NbAlCo (P63/mmc)

This crystal was derived from NbRuCo (P63/mmc) by replacing Ru by Al.

The geometry is from r2SCAN (our DFT code, 500 eV cutoff) under symmetry constraints. Values from the hybrid HSE06 (our DFT code) and PBEsol (our DFT code) follow a separate relaxation.

Computing times, on virtual CPUs of a shared AMD EPYC server
Method | k-points | One run
r2SCAN (our DFT code) | 11×11×8 | 41 s on 1 CPU
PBEsol (our DFT code) | 11×11×8 | 34 s on 1 CPU
r2SCAN+rVV10 (our DFT code) | 11×11×8 | 26 s on 1 CPU
HSE06 (our DFT code) | 9×9×7 | 39 s on 6 CPUs
HSE12 (our DFT code) | 9×9×7 | 30 s on 6 CPUs
RPA@r2SCAN (VASP) | n/a | not given
PBEsol+DMFT (w2dynamics) | 16×16×10 | not given
One run is the wall time to compute the 6-atom cell from scratch, at fixed geometry with those k-points, plus any analysis of its bands, orbitals and charges, which differs between methods. The RPA's time for a cell covers about twenty starts of its program, on the primitive cell and several k-meshes, which count as one run. DMFT's k-points and times are for primitive cells, which can have fewer atoms, and one run covers its bands and all the iterations of its loop.

A machine-learned potential finds that this structure, once disturbed, distorts and gains at least 6 meV per atom. The properties listed below are for a state with no moment on Co. HSE06 tends to make a metal's bands too wide and its moments too large, so a GGA is often nearer to measurement. The density of states is a broadened average over interpolated bands, and can be 20% or more from the value at the Fermi level itself. A review of the runs doubts the density of states, bulk modulus, shear modulus, volume per atom and formation energy from HSE06 (our DFT code) and HSE12 (our DFT code), as a missing or small moment may come from starting with too little spin, or none.

The crystal is hexagonal (P63/mmc). Its primitive cell in POSCAR format:
NbAlCo
1.0
4.3023 0 0
-2.1511 3.7259 0
0 0 5.2768
Co Nb Al
2 2 2
Direct
0.3333 0.6667 0.75
0.6667 0.3333 0.25
0.3333 0.6667 0.25
0.6667 0.3333 0.75
0 0 0
0 0 0.5

Formation energy (eV/atom): r2SCAN gives −0.291, HSE06 gives −0.151, PBEsol gives −0.342
Volume per atom (Å³): r2SCAN gives 14.10, HSE06 gives 13.90, PBEsol gives 13.93
Bulk modulus (GPa): r2SCAN gives 191, HSE06 gives 198, PBEsol gives 191
Density of states at E_F (states/eV per atom): r2SCAN gives 0.45, HSE06 gives 0.35, PBEsol gives 0.49
Shear modulus (GPa): r2SCAN gives 70, HSE06 gives 68, PBEsol gives 65
Debye temperature from elasticity (K): r2SCAN gives 436, HSE06 gives 430, PBEsol gives 420

It has no band gap in r2SCAN, and the states at the Fermi level are mainly Co d and Nb d. It has none in HSE06 or HSE12 either. Dynamical mean-field theory (PBEsol+DMFT in w2dynamics; U = 7.3 eV and J = 0.88 eV on Co d; U = 3 eV and J = 0.48 eV on Nb d) describes the paramagnet at 600 K. Such results depend on U and J. The paramagnet is a Fermi liquid. It has a mass enhancement of 1.3 and no large unscreened d moment.

At 0 K, PBEsol finds no imaginary vibration at the zone centre, though the machine-learned potential SevenNet-l3i5 finds it unstable against strain. The RPA's numerical error is about 5 meV per atom in a crystal with a clear gap and 15 in one without, or at times three times that, so it doesn't resolve smaller differences. Its formation energies count from magnetic elements whose own energies can be 0.1 to 0.2 eV per atom off. In RPA@r2SCAN (VASP), at the r2SCAN geometry, this crystal's formation energy from the elements is −0.292 eV/atom.